Relaxed structures: Mg2Sc2O5

In Mg2Sc2O5, every Sc atom was replaced by Y or In. Each began in the structure of Mg2Sc2O5, and the atoms and the lattice relaxed within its symmetry.

Mg2Sc2O5 (P63/mmc), relaxed in r2SCAN (VASP):
{"group": "P6_3/mmc", "cell": {"a": 3.358, "c": 22.564}, "sites": [["Mg", "4f", "1/3", "2/3", 0.1318], ["O", "2c", "1/3", "2/3", 0.25], ["O", "4f", "1/3", "2/3", 0.0448], ["O", "4f", "1/3", "2/3", 0.6566], ["Sc", "2a", 0, 0, 0], ["Sc", "2d", "1/3", "2/3", 0.75]]}

Mg2Sc2O5 (P63/mmc), relaxed in SCAN (VASP):
{"group": "P6_3/mmc", "cell": {"a": 3.352, "c": 22.504}, "sites": [["Mg", "4f", "1/3", "2/3", 0.1316], ["O", "2c", "1/3", "2/3", 0.25], ["O", "4f", "1/3", "2/3", 0.0446], ["O", "4f", "1/3", "2/3", 0.6565], ["Sc", "2a", 0, 0, 0], ["Sc", "2d", "1/3", "2/3", 0.75]]}

Mg2Y2O5 (P63/mmc), relaxed in PBEsol (VASP):
{"group": "P6_3/mmc", "cell": {"a": 3.551, "c": 23.132}, "sites": [["Mg", "4f", "1/3", "2/3", 0.1302], ["O", "2c", "1/3", "2/3", 0.25], ["O", "4f", "1/3", "2/3", 0.0455], ["O", "4f", "1/3", "2/3", 0.6529], ["Y", "2a", 0, 0, 0], ["Y", "2d", "1/3", "2/3", 0.75]]}

Mg2Y2O5 (P63/mmc), relaxed in SCAN (VASP):
{"group": "P6_3/mmc", "cell": {"a": 3.556, "c": 23.155}, "sites": [["Mg", "4f", "1/3", "2/3", 0.1298], ["O", "2c", "1/3", "2/3", 0.25], ["O", "4f", "1/3", "2/3", 0.0458], ["O", "4f", "1/3", "2/3", 0.6524], ["Y", "2a", 0, 0, 0], ["Y", "2d", "1/3", "2/3", 0.75]]}

Mg2In2O5 (P63/mmc), relaxed in r2SCAN (VASP):
{"group": "P6_3/mmc", "cell": {"a": 3.447, "c": 22.651}, "sites": [["In", "2a", 0, 0, 0], ["In", "2d", "1/3", "2/3", 0.75], ["Mg", "4f", "1/3", "2/3", 0.1322], ["O", "2c", "1/3", "2/3", 0.25], ["O", "4f", "1/3", "2/3", 0.0458], ["O", "4f", "1/3", "2/3", 0.6545]]}

Mg2In2O5 (P63/mmc), relaxed in PBEsol (VASP):
{"group": "P6_3/mmc", "cell": {"a": 3.453, "c": 22.61}, "sites": [["In", "2a", 0, 0, 0], ["In", "2d", "1/3", "2/3", 0.75], ["Mg", "4f", "1/3", "2/3", 0.1326], ["O", "2c", "1/3", "2/3", 0.25], ["O", "4f", "1/3", "2/3", 0.0456], ["O", "4f", "1/3", "2/3", 0.6545]]}

Mg2In2O5 (P63/mmc), relaxed in SCAN (VASP):
{"group": "P6_3/mmc", "cell": {"a": 3.441, "c": 22.588}, "sites": [["In", "2a", 0, 0, 0], ["In", "2d", "1/3", "2/3", 0.75], ["Mg", "4f", "1/3", "2/3", 0.1326], ["O", "2c", "1/3", "2/3", 0.25], ["O", "4f", "1/3", "2/3", 0.046], ["O", "4f", "1/3", "2/3", 0.6545]]}

Mg2Y2O5 (P63/mmc), held on the lattice of Mg2Sc2O5, relaxed in r2SCAN (VASP):
{"group": "P6_3/mmc", "cell": {"a": 3.358, "c": 22.564}, "sites": [["Mg", "4f", "1/3", "2/3", 0.131], ["O", "2c", "1/3", "2/3", 0.25], ["O", "4f", "1/3", "2/3", 0.0478], ["O", "4f", "1/3", "2/3", 0.6524], ["Y", "2a", 0, 0, 0], ["Y", "2d", "1/3", "2/3", 0.75]]}

Mg2Y2O5 (P63/mmc), held on the lattice of Mg2Sc2O5, relaxed in PBEsol (VASP):
{"group": "P6_3/mmc", "cell": {"a": 3.349, "c": 22.533}, "sites": [["Mg", "4f", "1/3", "2/3", 0.1311], ["O", "2c", "1/3", "2/3", 0.25], ["O", "4f", "1/3", "2/3", 0.0474], ["O", "4f", "1/3", "2/3", 0.6527], ["Y", "2a", 0, 0, 0], ["Y", "2d", "1/3", "2/3", 0.75]]}

Mg2Y2O5 (P63/mmc), held on the lattice of Mg2Sc2O5, relaxed in SCAN (VASP):
{"group": "P6_3/mmc", "cell": {"a": 3.352, "c": 22.504}, "sites": [["Mg", "4f", "1/3", "2/3", 0.1314], ["O", "2c", "1/3", "2/3", 0.25], ["O", "4f", "1/3", "2/3", 0.0481], ["O", "4f", "1/3", "2/3", 0.6526], ["Y", "2a", 0, 0, 0], ["Y", "2d", "1/3", "2/3", 0.75]]}
